Relaxed structures: In5GaP5Sb

The amount of Se in In5GaP5Sb was varied, by putting it in place of one P atom (site 3 of 5) in cells of 48 and 12 atoms. In each cell the atoms and the lattice relaxed.

In5GaP5Sb (P3m1), relaxed in PBE+D3 (Quantum ESPRESSO):
{"group": "P3m1", "cell": {"a": 4.207, "c": 20.741}, "sites": [["Ga", "1a", 0, 0, 0.1742], ["In", "1a", 0, 0, 0.6584], ["In", "1b", "1/3", "2/3", 0.0193], ["In", "1b", "1/3", "2/3", 0.494], ["In", "1c", "2/3", "1/3", 0.3297], ["In", "1c", "2/3", "1/3", 0.8217], ["P", "1a", 0, 0, 0.0591], ["P", "1a", 0, 0, 0.535], ["P", "1b", "1/3", "2/3", 0.3706], ["P", "1c", "2/3", "1/3", 0.2057], ["P", "1c", "2/3", "1/3", 0.6994], ["Sb", "1b", "1/3", "2/3", 0.8828]]}

In5GaP5Sb (P3m1), relaxed in rSCAN (GPAW):
{"group": "P3m1", "cell": {"a": 4.189, "c": 20.642}, "sites": [["Ga", "1a", 0, 0, 0.1738], ["In", "1a", 0, 0, 0.6588], ["In", "1b", "1/3", "2/3", 0.0182], ["In", "1b", "1/3", "2/3", 0.4944], ["In", "1c", "2/3", "1/3", 0.33], ["In", "1c", "2/3", "1/3", 0.8222], ["P", "1a", 0, 0, 0.0585], ["P", "1a", 0, 0, 0.5353], ["P", "1b", "1/3", "2/3", 0.3709], ["P", "1c", "2/3", "1/3", 0.2061], ["P", "1c", "2/3", "1/3", 0.6997], ["Sb", "1b", "1/3", "2/3", 0.8819]]}

Se substituting for P (site 3 of 5) in In5GaP5Sb (P3m1), 5% Se, relaxed in PBE (VASP):
{"group": "P3m1", "cell": {"a": 8.526, "c": 20.888}, "sites": [["Ga", "1b", "1/3", "2/3", 0.1715], ["Ga", "3d", 0.3348, 0.1674, 0.1726], ["In", "1a", 0, 0, 0.0182], ["In", "1a", 0, 0, 0.5042], ["In", "1b", "1/3", "2/3", 0.6606], ["In", "1c", "2/3", "1/3", 0.3275], ["In", "1c", "2/3", "1/3", 0.8234], ["In", "3d", 0.0024, 0.5012, 0.4959], ["In", "3d", 0.1664, 0.3328, 0.8231], ["In", "3d", 0.1762, 0.3524, 0.3266], ["In", "3d", 0.3339, 0.1669, 0.6605], ["In", "3d", 0.5003, 0.0007, 0.0178], ["P", "1b", "1/3", "2/3", 0.0571], ["P", "1b", "1/3", "2/3", 0.5363], ["P", "1c", "2/3", "1/3", 0.2045], ["P", "1c", "2/3", "1/3", 0.7004], ["P", "3d", 0.1665, 0.333, 0.7001], ["P", "3d", 0.1668, 0.3336, 0.204], ["P", "3d", 0.3335, 0.1667, 0.0581], ["P", "3d", 0.3367, 0.1683, 0.536], ["P", "3d", 0.5014, 0.0028, 0.3717], ["Sb", "1a", 0, 0, 0.8818], ["Sb", "3d", 0.0004, 0.5002, 0.8814], ["Se", "1a", 0, 0, 0.3716]]}

Se substituting for P (site 3 of 5) in In5GaP5Sb (P3m1), 20% Se, spin-polarized, relaxed in PBE (VASP):
12
Lattice="2.1573 -3.7366 0 -4.3147 0 0 0 0 -21.175" pbc="T T T"
Sb 0 0 -18.645
In -2.157 -1.246 -17.461
P -2.157 -1.246 -14.878
In 0 -2.491 -14.099
P 0 -2.491 -11.468
In 0 0 -10.733
Se 0 0 -7.928
In -2.157 -1.246 -6.749
P -2.157 -1.246 -4.181
Ga 0 -2.491 -3.545
P 0 -2.491 -1.151
In 0 0 -0.331

Se substituting for P (site 3 of 5) in In5GaP5Sb (P3m1), 20% Se, spin-polarized, relaxed in PBE+D3 (Quantum ESPRESSO):
12
Lattice="2.1422 -3.7104 0 -4.2844 0 0 0 0 -20.9875" pbc="T T T"
Sb 0 0 -18.485
In -2.142 -1.237 -17.304
P -2.142 -1.237 -14.74
In 0 -2.474 -13.973
P 0 -2.474 -11.36
In 0 0 -10.632
Se 0 0 -7.861
In -2.142 -1.237 -6.694
P -2.142 -1.237 -4.142
Ga 0 -2.474 -3.523
P 0 -2.474 -1.14
In 0 0 -0.331

Se substituting for P (site 3 of 5) in In5GaP5Sb (P3m1), 20% Se, spin-polarized, relaxed in rSCAN (GPAW):
12
Lattice="2.1328 -3.6941 0 -4.2655 0 0 0 0 -20.904" pbc="T T T"
Sb 0 0 -18.404
In -2.133 -1.231 -17.238
P -2.133 -1.231 -14.684
In 0 -2.463 -13.917
P 0 -2.463 -11.316
In 0 0 -10.591
Se 0 0 -7.829
In -2.133 -1.231 -6.675
P -2.133 -1.231 -4.136
Ga 0 -2.463 -3.506
P 0 -2.463 -1.127
In 0 0 -0.323
